Relaxed structures: MgZnCl4

In a sheet of MgZnCl4, every Mg atom was replaced by Ca or Cd. Each began in the structure of MgZnCl4, and the atoms and the in-plane lattice relaxed within its symmetry.

A sheet of CaZnCl4, relaxed in PBEsol (GPAW):
6
Lattice="6.5671 0 0 0 3.7574 0 0 0 15.9315" pbc="T T F"
Cl 1.986 0 6.547
Cl 5.624 1.879 6.6
Zn 0 0 7.966
Ca 3.284 1.879 7.966
Cl 0.943 1.879 9.332
Cl 4.581 0 9.384

A sheet of CdZnCl4, relaxed in PBEsol (GPAW):
6
Lattice="6.3814 0 0 0 3.6482 0 0 0 15.9036" pbc="T T F"
Cl 1.995 0 6.533
Cl 5.412 1.824 6.581
Zn 0 0 7.952
Cd 3.191 1.824 7.952
Cl 0.97 1.824 9.323
Cl 4.386 0 9.371

A sheet of CdZnCl4, held on the lattice of MgZnCl4, relaxed in PBEsol (GPAW):
6
Lattice="6.1653 0 0 0 3.5624 0 0 0 15.7634" pbc="T T F"
Cl 1.934 0 6.404
Cl 5.229 1.781 6.469
Zn 0 0 7.882
Cd 3.083 1.781 7.882
Cl 0.936 1.781 9.295
Cl 4.232 0 9.36
